Ni8PdAu3 (P-6m2)

This crystal was derived from Ni8AgIn3 (P-6m2; itself made from Ni2In by substitution) by replacing In by Au, then replacing Ag by Pd.

How was it computed?
VASP relaxed the cell in r2SCAN, with PBE PAW potentials (Ni, Pd, Au), a 500 eV cutoff, Gaussian smearing of 0.1 eV. A copy was also relaxed with PBEsol (VASP).

Computing times, on virtual CPUs of a shared Intel Xeon server
Method | k-points | One run
r2SCAN (VASP) | 8×8×3 | not given
PBEsol (VASP) | 8×8×3 | not given
LAK (VASP) | 8×8×3 | not given
PBEsol+DMFT (w2dynamics) | 12×12×4 | 28 min on 16 CPUs
One run is the wall time to compute the 12-atom cell from scratch, at fixed geometry with those k-points, plus any analysis of its bands, orbitals and charges, which differs between methods. DMFT's k-points and times are for primitive cells, which can have fewer atoms, and one run covers its bands and all the iterations of its loop.

A machine-learned potential finds that this structure, once disturbed, distorts and gains at least 124 meV per atom. r2SCAN tends to overstate a metal's moments. Optical values are for the mean permittivity over polarisations, from direct transitions, broadened by 0.1 eV or more, and lack excitons, local fields and phonons. They have a k-mesh of their own (12×12×4), which can leave them a few per cent off. Free electrons have Gaussian fillings of 0.2 eV here, and an assumed damping of 0.1 eV. In tests on known metals, the reflectance of orange or red light was typically 5 points off, but up to 30 in coloured ones such as copper and gold. Bulk Ni8PdAu3 was computed with parallel spins. At its relaxed geometry under PBEsol, one antiparallel start ends about 15 meV per magnetic atom higher, and no other order was tried. That test may not hold for r2SCAN, which finds much larger moments.

What does the calculation predict?
Property | r2SCAN | PBEsol
Formation energy (eV/atom) | 0.216 | 0.211
Spin moment per atom (μB) | 0.51 | 0.33
Volume per atom (Å³) | 13.08 | 12.70
Reflectance at 589 nm (%) | 66.4 | 66.8

It has no band gap in r2SCAN, and the states at the Fermi level are mainly Ni d. In Quantum ESPRESSO, PBEsol gives a spin moment per atom of 0.39 μB (while in VASP it gives 0.33 μB). Dynamical mean-field theory (PBEsol+DMFT in w2dynamics; U = 8.5 eV and J = 0.93 eV on Ni d; U = 5.1 eV and J = 0.7 eV on Pd d) describes the paramagnet at 600 K. Such results depend on U and J. The paramagnet is a Fermi liquid. It has a mass enhancement of 3.2 and no large unscreened d moment.

What is known of its stability?
At 0 K, the machine-learned potential PET-OMat-S finds it unstable against strain. In r2SCAN it is unstable against its elements.

Where are the atoms?
The crystal is hexagonal (P-6m2). Its primitive cell in extended XYZ format, in Å:
12
Lattice="4.2358 0 0 -2.1179 3.6683 0 0 0 10.1025" pbc="T T T"
Ni 2.118 1.223 8.839
Ni 2.118 1.223 6.292
Ni 0 2.446 0
Ni 0 0 7.568
Ni 2.118 1.223 3.81
Ni 2.118 1.223 1.263
Ni 0 2.446 5.051
Ni 0 0 2.535
Pd 0 0 5.051
Au 0 2.446 7.553
Au 0 0 0
Au 0 2.446 2.55